Computed properties of Pb3Zn2Se2Te3 (Imm2)

This crystal was built from Cd3Zn2Se2Te3 (Imm2; itself made from CdTe by substitution) by replacing Cd by Pb.

How was it computed?
r2SCAN: meta-GGA DFT (VASP), gave the structure
HSE06: hybrid DFT (VASP), at the r2SCAN geometry
PBEsol: plane-wave DFT (VASP), relaxed for itself
PET-OMat-S: machine-learned potential, relaxed for itself

Computing times, on virtual CPUs of a shared AMD EPYC server
Method | k-points | One run
r2SCAN (VASP) | 6×6×6 | 3.6 min on 16 CPUs
PBEsol (VASP) | 6×6×6 | 2.8 min on 4 CPUs
MS1 (VASP) | 6×6×6 | 6.4 min on 8 CPUs
r2SCANh (VASP) | 3×3×3 | 5.7 min on 16 CPUs
HSE06 (VASP) | 3×3×3 | 5.1 min on 16 CPUs
PET-OMat-S | n/a | under 1 s on 1 CPU
One run is the wall time to compute the 10-atom cell from scratch, at fixed geometry with those k-points, plus any analysis of its bands, orbitals and charges, which differs between methods.

A machine-learned potential finds that this structure, once disturbed, distorts and gains at least 80 meV per atom. Spin-orbit coupling is left out of the properties listed below, though the crystal holds Pb and Te.

Where are the atoms?
The crystal is orthorhombic (Imm2). Its primitive cell in fractional coordinates:
a, b, c = 4.501, 4.362, 18.287 Å; α, β, γ = 96.85°, 82.93°, 90°
Zn 0.0198 0.9802 0.9603
Zn 0.5879 0.4121 0.8241
Se 0.6226 0.8774 0.7549
Se 0.0548 0.4452 0.8904
Pb 0.1757 0.8243 0.6487
Pb 0.7969 0.2031 0.4061
Pb 0.4179 0.5821 0.1642
Te 0.2371 0.2629 0.5258
Te 0.8578 0.6422 0.2844
Te 0.4795 0.0205 0.0411

What is known of its stability?
At 0 K, PET-OMat-S finds it unstable, with imaginary vibration at the zone centre (down to 32i cm⁻¹).

What does the calculation predict?
Property | r2SCAN | HSE06 | PBEsol | PET-OMat-S
Band gap (eV) | 0.22 | 0.43 | 0.00 | n/a
Formation energy (eV/atom) | −0.408 | n/a | −0.245 | −0.348
Volume per atom (Å³) | 35.37 | n/a | 34.23 | 36.37